Relaxed structures: CrOBr

In a sheet of CrOBr, a fraction x of the Br atoms was replaced by Cl. Every composition used one cell of 12 atoms with 4 of these sites, and the atoms and the in-plane lattice relaxed.

A sheet of Cr4O4Br3Cl, spin-polarized, relaxed in PBEsol:
12
Lattice="-3.2286 3.8318 0 -3.2286 -3.8318 0 0 0 18.2968" pbc="T T F"
Br -3.229 1.916 6.459
Cl -3.229 -1.916 6.647
Cr -4.836 -1.916 8.302
Cr -1.621 -1.916 8.302
O -4.843 0 8.737
O -1.614 0 8.737
O -3.229 -1.916 9.545
O -3.229 1.916 9.518
Cr -3.229 0.002 9.963
Cr -3.229 3.83 9.963
Br -4.843 0 11.803
Br -1.614 0 11.803

A sheet of Cr2O2BrCl, spin-polarized, relaxed in PBEsol:
12
Lattice="-3.2027 3.8319 0 -3.2027 -3.8319 0 0 0 18.2777" pbc="T T F"
Br -3.203 1.916 6.452
Cl -3.203 -1.916 6.642
Cr -4.798 -1.918 8.304
Cr -1.607 -1.914 8.304
O -4.804 0 8.725
O -1.601 0 8.751
O -3.203 1.916 9.527
O -3.203 -1.916 9.553
Cr -6.399 -0.002 9.973
Cr -3.209 0.002 9.973
Cl -4.804 0 11.636
Br -1.601 0 11.825

A sheet of Cr4O4BrCl3, spin-polarized, relaxed in PBEsol:
12
Lattice="-3.1814 3.8327 0 -3.1814 -3.8327 0 0 0 18.2586" pbc="T T F"
Cl -3.181 -1.916 6.603
Cl -3.181 1.916 6.603
Cr -1.591 -1.915 8.276
Cr -1.591 1.915 8.276
O -4.772 0 8.699
O -1.591 0 8.723
O -3.181 -1.916 9.52
O -3.181 1.916 9.52
Cr -6.357 0 9.952
Cr -3.187 0 9.952
Cl -4.772 0 11.62
Br -1.591 0 11.811
